Relaxed structures: Ni4Ag3In3

In Ni4Ag3In3, one In atom in 9 (11-fold site) was replaced by Ga or Pb. All runs used one cell of 30 atoms, in which the atoms and the lattice relaxed.

Ni4Ag3In3 (P-3m1), relaxed in r2SCAN+SOC:
{"group": "P-3m1", "cell": {"a": 4.292, "c": 10.404}, "sites": [["Ag", "1a", 0, 0, 0], ["Ag", "2d", "1/3", "2/3", 0.3216], ["In", "1b", 0, 0, 0.5], ["In", "2d", "1/3", "2/3", 0.8221], ["Ni", "2d", "1/3", "2/3", 0.0685], ["Ni", "2d", "1/3", "2/3", 0.5704]]}

Ni4Ag3In3 (P-3m1), relaxed in HSE06:
{"group": "P-3m1", "cell": {"a": 4.31, "c": 10.442}, "sites": [["Ag", "1a", 0, 0, 0], ["Ag", "2d", "1/3", "2/3", 0.6768], ["In", "1b", 0, 0, 0.5], ["In", "2d", "1/3", "2/3", 0.1756], ["Ni", "2d", "1/3", "2/3", 0.4273], ["Ni", "2d", "1/3", "2/3", 0.9296]]}

Ga substituting for In (11-fold site) in Ni4Ag3In3 (P-3m1), 1 in 9, relaxed in r2SCAN:
{"group": "P31m", "cell": {"a": 7.422, "c": 10.331}, "sites": [["Ag", "1a", 0, 0, 0.6757], ["Ag", "2b", "1/3", "2/3", 0.6782], ["Ag", "3c", 0, 0.3406, 0.0033], ["Ag", "3c", 0, 0.6708, 0.3202], ["Ga", "1a", 0, 0, 0.1753], ["In", "2b", "1/3", "2/3", 0.1772], ["In", "3c", 0, 0.3314, 0.4985], ["In", "3c", 0, 0.6705, 0.8233], ["Ni", "1a", 0, 0, 0.4167], ["Ni", "1a", 0, 0, 0.9437], ["Ni", "2b", "1/3", "2/3", 0.4284], ["Ni", "2b", "1/3", "2/3", 0.93], ["Ni", "3c", 0, 0.6645, 0.5702], ["Ni", "3c", 0, 0.6804, 0.0715]]}

Ga substituting for In (11-fold site) in Ni4Ag3In3 (P-3m1), 1 in 9, relaxed in PBEsol:
{"group": "P31m", "cell": {"a": 7.369, "c": 10.279}, "sites": [["Ag", "1a", 0, 0, 0.3239], ["Ag", "2b", "1/3", "2/3", 0.3221], ["Ag", "3c", 0, 0.3291, 0.6797], ["Ag", "3c", 0, 0.6597, 0.9968], ["Ga", "1a", 0, 0, 0.8234], ["In", "2b", "1/3", "2/3", 0.8225], ["In", "3c", 0, 0.3297, 0.1773], ["In", "3c", 0, 0.6684, 0.5014], ["Ni", "1a", 0, 0, 0.0564], ["Ni", "1a", 0, 0, 0.5819], ["Ni", "2b", "1/3", "2/3", 0.0701], ["Ni", "2b", "1/3", "2/3", 0.5717], ["Ni", "3c", 0, 0.3204, 0.9287], ["Ni", "3c", 0, 0.3352, 0.4299]]}

Ga substituting for In (11-fold site) in Ni4Ag3In3 (P-3m1), 1 in 9, relaxed in r2SCAN+SOC:
{"group": "P31m", "cell": {"a": 7.419, "c": 10.328}, "sites": [["Ag", "1a", 0, 0, 0.324], ["Ag", "2b", "1/3", "2/3", 0.3218], ["Ag", "3c", 0, 0.3291, 0.6799], ["Ag", "3c", 0, 0.6595, 0.9967], ["Ga", "1a", 0, 0, 0.8245], ["In", "2b", "1/3", "2/3", 0.8228], ["In", "3c", 0, 0.3297, 0.1768], ["In", "3c", 0, 0.6685, 0.5014], ["Ni", "1a", 0, 0, 0.0563], ["Ni", "1a", 0, 0, 0.5828], ["Ni", "2b", "1/3", "2/3", 0.07], ["Ni", "2b", "1/3", "2/3", 0.5716], ["Ni", "3c", 0, 0.3198, 0.9286], ["Ni", "3c", 0, 0.3353, 0.4299]]}

Ga substituting for In (11-fold site) in Ni4Ag3In3 (P-3m1), 1 in 9, relaxed in HSE06:
{"group": "P31m", "cell": {"a": 7.452, "c": 10.364}, "sites": [["Ag", "1a", 0, 0, 0.6738], ["Ag", "2b", "1/3", "2/3", 0.6772], ["Ag", "3c", 0, 0.3304, 0.3217], ["Ag", "3c", 0, 0.6597, 0.0035], ["Ga", "1a", 0, 0, 0.1717], ["In", "2b", "1/3", "2/3", 0.1754], ["In", "3c", 0, 0.3291, 0.8254], ["In", "3c", 0, 0.6688, 0.4985], ["Ni", "1a", 0, 0, 0.4137], ["Ni", "1a", 0, 0, 0.9408], ["Ni", "2b", "1/3", "2/3", 0.4265], ["Ni", "2b", "1/3", "2/3", 0.929], ["Ni", "3c", 0, 0.32, 0.073], ["Ni", "3c", 0, 0.3356, 0.5724]]}

Pb substituting for In (11-fold site) in Ni4Ag3In3 (P-3m1), 1 in 9, relaxed in r2SCAN:
{"group": "P31m", "cell": {"a": 7.446, "c": 10.447}, "sites": [["Ag", "1a", 0, 0, 0.6779], ["Ag", "2b", "1/3", "2/3", 0.6784], ["Ag", "3c", 0, 0.3425, 0.3237], ["Ag", "3c", 0, 0.6643, 0.9953], ["In", "2b", "1/3", "2/3", 0.1763], ["In", "3c", 0, 0.3323, 0.8229], ["In", "3c", 0, 0.6675, 0.5016], ["Ni", "1a", 0, 0, 0.4299], ["Ni", "1a", 0, 0, 0.9297], ["Ni", "2b", "1/3", "2/3", 0.4305], ["Ni", "2b", "1/3", "2/3", 0.9297], ["Ni", "3c", 0, 0.3333, 0.0696], ["Ni", "3c", 0, 0.334, 0.5716], ["Pb", "1a", 0, 0, 0.1785]]}

Pb substituting for In (11-fold site) in Ni4Ag3In3 (P-3m1), 1 in 9, relaxed in PBEsol:
{"group": "P31m", "cell": {"a": 7.394, "c": 10.392}, "sites": [["Ag", "1a", 0, 0, 0.322], ["Ag", "2b", "1/3", "2/3", 0.3217], ["Ag", "3c", 0, 0.3419, 0.6763], ["Ag", "3c", 0, 0.6646, 0.0045], ["In", "2b", "1/3", "2/3", 0.8229], ["In", "3c", 0, 0.3325, 0.1778], ["In", "3c", 0, 0.6673, 0.4985], ["Ni", "1a", 0, 0, 0.07], ["Ni", "1a", 0, 0, 0.5698], ["Ni", "2b", "1/3", "2/3", 0.07], ["Ni", "2b", "1/3", "2/3", 0.5694], ["Ni", "3c", 0, 0.3334, 0.9307], ["Ni", "3c", 0, 0.3339, 0.4287], ["Pb", "1a", 0, 0, 0.8207]]}

Pb substituting for In (11-fold site) in Ni4Ag3In3 (P-3m1), 1 in 9, relaxed in r2SCAN+SOC:
{"group": "P31m", "cell": {"a": 7.444, "c": 10.441}, "sites": [["Ag", "1a", 0, 0, 0.6783], ["Ag", "2b", "1/3", "2/3", 0.6785], ["Ag", "3c", 0, 0.3426, 0.3235], ["Ag", "3c", 0, 0.6639, 0.9952], ["In", "2b", "1/3", "2/3", 0.1765], ["In", "3c", 0, 0.3323, 0.8226], ["In", "3c", 0, 0.6675, 0.5016], ["Ni", "1a", 0, 0, 0.43], ["Ni", "1a", 0, 0, 0.9306], ["Ni", "2b", "1/3", "2/3", 0.4306], ["Ni", "2b", "1/3", "2/3", 0.9298], ["Ni", "3c", 0, 0.3326, 0.0694], ["Ni", "3c", 0, 0.334, 0.5714], ["Pb", "1a", 0, 0, 0.1791]]}

Pb substituting for In (11-fold site) in Ni4Ag3In3 (P-3m1), 1 in 9, relaxed in HSE06:
{"group": "P31m", "cell": {"a": 7.474, "c": 10.47}, "sites": [["Ag", "1a", 0, 0, 0.6754], ["Ag", "2b", "1/3", "2/3", 0.677], ["Ag", "3c", 0, 0.3361, 0.9961], ["Ag", "3c", 0, 0.6592, 0.3252], ["In", "2b", "1/3", "2/3", 0.1741], ["In", "3c", 0, 0.3324, 0.5013], ["In", "3c", 0, 0.6675, 0.8257], ["Ni", "1a", 0, 0, 0.4257], ["Ni", "1a", 0, 0, 0.9272], ["Ni", "2b", "1/3", "2/3", 0.4284], ["Ni", "2b", "1/3", "2/3", 0.9277], ["Ni", "3c", 0, 0.6658, 0.5739], ["Ni", "3c", 0, 0.6674, 0.0721], ["Pb", "1a", 0, 0, 0.1745]]}
